Relaxed structures: MoSeTe

Biaxial strain was applied to MoSeTe in the (0001) plane. Positive strain is tensile. Indices refer to the conventional cell of the ordered crystal (R3m). The atoms and the rest of the lattice relaxed, so that the only stress is the imposed one.

MoSeTe (R3m), -1% biaxial strain in the (0001) plane, relaxed in PBE+D3(BJ) (GPAW):
{"group": "R3m", "cell": {"a": 3.356, "c": 19.809}, "sites": [["Mo", "3a", 0, 0, 0.6625], ["Se", "3a", 0, 0, 0.247], ["Te", "3a", 0, 0, 0.4241]]}

MoSeTe (R3m), +1% biaxial strain in the (0001) plane, relaxed in PBE+D3(BJ) (GPAW):
{"group": "R3m", "cell": {"a": 3.424, "c": 19.54}, "sites": [["Mo", "3a", 0, 0, 0.6625], ["Se", "3a", 0, 0, 0.2471], ["Te", "3a", 0, 0, 0.424]]}

MoSeTe (R3m), +2% biaxial strain in the (0001) plane, relaxed in PBE+D3(BJ) (GPAW):
{"group": "R3m", "cell": {"a": 3.458, "c": 19.407}, "sites": [["Mo", "3a", 0, 0, 0.3375], ["Se", "3a", 0, 0, 0.7529], ["Te", "3a", 0, 0, 0.576]]}

MoSeTe (R3m), +2% biaxial strain in the (0001) plane, other dimensions held, relaxed in PBE+D3(BJ) (GPAW):
{"group": "R3m", "cell": {"a": 3.458, "c": 19.676}, "sites": [["Mo", "3a", 0, 0, 0.3374], ["Se", "3a", 0, 0, 0.7519], ["Te", "3a", 0, 0, 0.5771]]}
